Relaxed structures: Ca2N

In Ca2N, every N atom was replaced by C, O, P or As. Each began in the structure of Ca2N, and the atoms and the lattice relaxed within its symmetry.

Ca2N (R-3m), relaxed in PBE+D3 (CP2K):
{"group": "R-3m", "cell": {"a": 3.602, "c": 19.035}, "sites": [["Ca", "6c", 0, 0, 0.2673], ["N", "3a", 0, 0, 0]]}

Ca2O (R-3m), relaxed in PBE+D3 (CP2K):
{"group": "R-3m", "cell": {"a": 3.539, "c": 17.817}, "sites": [["Ca", "6c", 0, 0, 0.2557], ["O", "3a", 0, 0, 0]]}

Ca2P (R-3m), relaxed in PBE+D3 (CP2K):
{"group": "R-3m", "cell": {"a": 4.221, "c": 19.745}, "sites": [["Ca", "6c", 0, 0, 0.2598], ["P", "3a", 0, 0, 0]]}

Ca2As (Fm-3m), relaxed in PBE+D3(BJ) (VASP):
{"group": "Fm-3m", "cell": {"a": 6.907}, "sites": [["As", "4a", 0, 0, 0], ["Ca", "8c", 0.25, 0.25, 0.25]]}

Ca2As (Fm-3m), relaxed in PBE+D3 (CP2K):
{"group": "Fm-3m", "cell": {"a": 6.948}, "sites": [["As", "4a", 0, 0, 0], ["Ca", "8c", 0.25, 0.25, 0.25]]}

Ca2C (R-3m), held on the lattice of Ca2N, relaxed in PBE+D3(BJ) (VASP):
{"group": "R-3m", "cell": {"a": 3.567, "c": 18.782}, "sites": [["C", "3a", 0, 0, 0], ["Ca", "6c", 0, 0, 0.2613]]}

Ca2C (R-3m), held on the lattice of Ca2N, relaxed in PBE+D3 (CP2K):
{"group": "R-3m", "cell": {"a": 3.602, "c": 19.035}, "sites": [["C", "3a", 0, 0, 0], ["Ca", "6c", 0, 0, 0.2628]]}
